Relaxed structures: Ca2MgH4P2O10

Biaxial strain was applied to Ca2MgH4P2O10 in the (001) plane. Positive strain is tensile. The atoms and the rest of the lattice relaxed, so that the only stress is the imposed one.

Ca2MgH4P2O10 (P-1), relaxed in PBEsol (VASP):
{"group": "P-1", "cell": {"a": 5.442, "b": 5.704, "c": 6.782, "alpha": 107.75, "beta": 97.09, "gamma": 108.79}, "sites": [["Ca", "2i", 0.348, 0.7027, 0.2365], ["H", "2i", 0.0817, 0.1716, 0.6833], ["H", "2i", 0.1519, 0.1294, 0.4014], ["Mg", "1a", 0, 0, 0], ["O", "2i", 0.0711, 0.9517, 0.2774], ["O", "2i", 0.1023, 0.6626, 0.8706], ["O", "2i", 0.279, 0.3689, 0.6157], ["O", "2i", 0.3639, 0.8371, 0.6207], ["O", "2i", 0.4054, 0.254, 0.0691], ["P", "2i", 0.3342, 0.6628, 0.7555]]}

Ca2MgH4P2O10 (P-1), -2% biaxial strain in the (001) plane, relaxed in PBEsol (VASP):
{"group": "P-1", "cell": {"a": 5.333, "b": 5.59, "c": 6.837, "alpha": 107.24, "beta": 96.76, "gamma": 108.79}, "sites": [["Ca", "2i", 0.3476, 0.7012, 0.2349], ["H", "2i", 0.0837, 0.1695, 0.6813], ["H", "2i", 0.1534, 0.1334, 0.3984], ["Mg", "1a", 0, 0, 0], ["O", "2i", 0.0707, 0.9546, 0.2762], ["O", "2i", 0.094, 0.6586, 0.8685], ["O", "2i", 0.2794, 0.3689, 0.6136], ["O", "2i", 0.3602, 0.8427, 0.6213], ["O", "2i", 0.408, 0.2539, 0.0708], ["P", "2i", 0.331, 0.664, 0.7543]]}

Ca2MgH4P2O10 (P-1), -1% biaxial strain in the (001) plane, relaxed in PBEsol (VASP):
{"group": "P-1", "cell": {"a": 5.387, "b": 5.647, "c": 6.808, "alpha": 107.5, "beta": 96.92, "gamma": 108.79}, "sites": [["Ca", "2i", 0.3476, 0.7018, 0.2359], ["H", "2i", 0.0828, 0.1706, 0.6824], ["H", "2i", 0.1525, 0.1314, 0.3999], ["Mg", "1a", 0, 0, 0], ["O", "2i", 0.0708, 0.9531, 0.2768], ["O", "2i", 0.0979, 0.6605, 0.8694], ["O", "2i", 0.2793, 0.369, 0.6146], ["O", "2i", 0.3621, 0.8401, 0.6212], ["O", "2i", 0.4068, 0.2539, 0.0698], ["P", "2i", 0.3325, 0.6635, 0.7549]]}

Ca2MgH4P2O10 (P-1), +1% biaxial strain in the (001) plane, relaxed in PBEsol (VASP):
{"group": "P-1", "cell": {"a": 5.496, "b": 5.761, "c": 6.758, "alpha": 107.98, "beta": 97.25, "gamma": 108.79}, "sites": [["Ca", "2i", 0.349, 0.7038, 0.237], ["H", "2i", 0.0803, 0.1728, 0.6842], ["H", "2i", 0.1514, 0.1273, 0.4027], ["Mg", "1a", 0, 0, 0], ["O", "2i", 0.0714, 0.9503, 0.2779], ["O", "2i", 0.1072, 0.6649, 0.872], ["O", "2i", 0.2787, 0.3689, 0.6166], ["O", "2i", 0.3657, 0.834, 0.6202], ["O", "2i", 0.4038, 0.2544, 0.0687], ["P", "2i", 0.3359, 0.6621, 0.7559]]}

Ca2MgH4P2O10 (P-1), +2% biaxial strain in the (001) plane, relaxed in PBEsol (VASP):
{"group": "P-1", "cell": {"a": 5.55, "b": 5.818, "c": 6.734, "alpha": 108.2, "beta": 97.44, "gamma": 108.79}, "sites": [["Ca", "2i", 0.3508, 0.7055, 0.2371], ["H", "2i", 0.0784, 0.1738, 0.685], ["H", "2i", 0.1511, 0.1254, 0.4041], ["Mg", "1a", 0, 0, 0], ["O", "2i", 0.0721, 0.949, 0.2784], ["O", "2i", 0.1128, 0.6676, 0.8737], ["O", "2i", 0.2779, 0.3685, 0.6176], ["O", "2i", 0.3673, 0.8305, 0.6193], ["O", "2i", 0.402, 0.2552, 0.0685], ["P", "2i", 0.3377, 0.6612, 0.7562]]}

Ca2MgH4P2O10 (P-1), +2% biaxial strain in the (001) plane, other dimensions held, relaxed in PBEsol (VASP):
{"group": "P-1", "cell": {"a": 5.55, "b": 5.818, "c": 6.802, "alpha": 108.07, "beta": 97.21, "gamma": 108.79}, "sites": [["Ca", "2i", 0.3508, 0.7066, 0.2376], ["H", "2i", 0.0789, 0.1724, 0.6854], ["H", "2i", 0.1507, 0.1256, 0.4027], ["Mg", "1a", 0, 0, 0], ["O", "2i", 0.0718, 0.9509, 0.278], ["O", "2i", 0.1143, 0.6682, 0.875], ["O", "2i", 0.278, 0.368, 0.6199], ["O", "2i", 0.3682, 0.8297, 0.6209], ["O", "2i", 0.4016, 0.2568, 0.0705], ["P", "2i", 0.3385, 0.6606, 0.7571]]}
